Relaxed structures: GeBiTe2

One point defect at a time was put into GeBiTe2: Te-on-Ge antisite; Bi vacancy. The perfect cell has 28 atoms. Its lattice was held, and the atoms relaxed.

A neutral Te-on-Ge antisite in GeBiTe2 (R-3m), 28-atom cell, relaxed in PBEsol (GPAW):
{"group": "R-3", "cell": {"a": 10.95, "c": 23.033}, "sites": [["Bi", "3b", 0, 0, 0.5], ["Bi", "18f", 0.0519, 0.2406, 0.1677], ["Ge", "18f", 0.0464, 0.2393, 0.6668], ["Te", "3a", 0, 0, 0], ["Te", "6c", 0, 0, 0.2598], ["Te", "18f", 0.0441, 0.2355, 0.4075], ["Te", "18f", 0.0551, 0.2498, 0.9213]]}

A neutral Bi vacancy in GeBiTe2 (R-3m), 28-atom cell, relaxed in PBEsol (GPAW):
{"group": "R-3", "cell": {"a": 10.95, "c": 23.033}, "sites": [["Bi", "18f", 0.0536, 0.2437, 0.1677], ["Ge", "3a", 0, 0, 0], ["Ge", "18f", 0.033, 0.2406, 0.6716], ["Te", "6c", 0, 0, 0.2591], ["Te", "18f", 0.0473, 0.233, 0.41], ["Te", "18f", 0.0497, 0.2388, 0.9248]]}
